Relaxed structures: ZnSiN2

In ZnSiN2, every Si atom was replaced by Ge or Sn. Each began in the structure of ZnSiN2, and the atoms and the lattice relaxed within its symmetry.

ZnSiN2 (P-6m2), unstable to distortion according to a learned potential, relaxed in PBE+D3(BJ) (VASP):
{"group": "P-6m2", "cell": {"a": 3.17, "c": 5.417}, "sites": [["N", "1c", "1/3", "2/3", 0], ["N", "1f", "2/3", "1/3", 0.5], ["Si", "1a", 0, 0, 0], ["Zn", "1d", "1/3", "2/3", 0.5]]}

ZnGeN2 (P-6m2), unstable to distortion according to a learned potential, relaxed in PBE+D3(BJ) (VASP):
{"group": "P-6m2", "cell": {"a": 3.293, "c": 5.434}, "sites": [["Ge", "1a", 0, 0, 0], ["N", "1c", "1/3", "2/3", 0], ["N", "1f", "2/3", "1/3", 0.5], ["Zn", "1d", "1/3", "2/3", 0.5]]}

ZnSnN2 (P-6m2), unstable to distortion according to a learned potential, relaxed in PBE+D3(BJ) (VASP):
{"group": "P-6m2", "cell": {"a": 3.517, "c": 4.939}, "sites": [["N", "1c", "1/3", "2/3", 0], ["N", "1f", "2/3", "1/3", 0.5], ["Sn", "1a", 0, 0, 0], ["Zn", "1d", "1/3", "2/3", 0.5]]}

ZnGeN2 (P-6m2), held on the lattice of ZnSiN2, relaxed in PBE+D3(BJ) (VASP):
{"group": "P-6m2", "cell": {"a": 3.17, "c": 5.418}, "sites": [["Ge", "1a", 0, 0, 0], ["N", "1c", "1/3", "2/3", 0], ["N", "1f", "2/3", "1/3", 0.5], ["Zn", "1d", "1/3", "2/3", 0.5]]}
